Sn3Si2 (I41/amd)

This crystal was derived from Ge3Si2 (I41/amd; itself made from Ge by substitution) by replacing Ge by Sn.

Structure relaxed by r2SCAN in our DFT code. Also run on that structure: mTASK (VASP). Relaxed separately: PBEsol (our DFT code) and the machine-learned potential MACE-MPA-0.

Computing times, on virtual CPUs of a shared AMD EPYC server
Method | k-points | One run
r2SCAN (our DFT code) | 7×7×7 | 74 s on 1 CPU
PBEsol (our DFT code) | 7×7×7 | 48 s on 1 CPU
MS2 (VASP) | 7×7×7 | not given
mTASK (VASP) | 7×7×7 | not given
HSE06 (our DFT code) | 7×7×7 | 1.7 min on 16 CPUs
HISS (our DFT code) | 7×7×7 | 63 s on 12 CPUs
MACE-MPA-0 | n/a | under 1 s on 1 CPU
One run is the wall time to compute the 10-atom cell from scratch, at fixed geometry with those k-points, plus any analysis of its bands, orbitals and charges, which differs between methods.

The hardness isn't simulated, but is estimated as 0.151 times the shear modulus, by Teter's empirical rule. In tests on known covalent crystals, that was typically within 20% of the measured hardness, and at times 50% off. It leaves out the hardening of real samples by alloying, dopants and other defects. mTASK is a more strongly nonlocal form of the meta-GGA TASK, made for the gaps of low-dimensional materials. The density of states is a broadened average over interpolated bands, and can be 20% or more from the value at the Fermi level itself.

Property | r2SCAN | PBEsol | MACE-MPA-0 | mTASK
Band gap (eV) | 0.00 | 0.00 | n/a | 0.37
Formation energy (eV/atom) | 0.158 | 0.143 | 0.130 | n/a
Volume per atom (Å³) | 28.56 | 28.24 | 28.59 | n/a
Bulk modulus (GPa) | n/a | 55 | 55 | n/a
Vickers hardness estimate (GPa) | n/a | 4.2 | 2.6 | n/a
Density of states at E_F (states/eV per atom) | 0.05 | 0.11 | n/a | n/a

It has no band gap in r2SCAN, and the states at the Fermi level are mainly Si p, Sn p and Si s. The hybrid HISS in our DFT code disagrees on the Vickers hardness estimate, giving 6.3 GPa. The hybrid HSE06 in our DFT code disagrees on the Vickers hardness estimate, giving 5.6 GPa.

At 0 K, r2SCAN finds no imaginary vibration at the zone centre. In r2SCAN it is unstable against its elements.

{"space_group": "I41/amd (No. 141, origin choice 1)", "abc_angstrom": [4.303, 4.303, 30.846], "angles": [90, 90, 90], "sites": [["Si", "8e", 0, 0, 0.395], ["Sn", "4a", 0, 0, 0], ["Sn", "8e", 0, 0, 0.1933]]}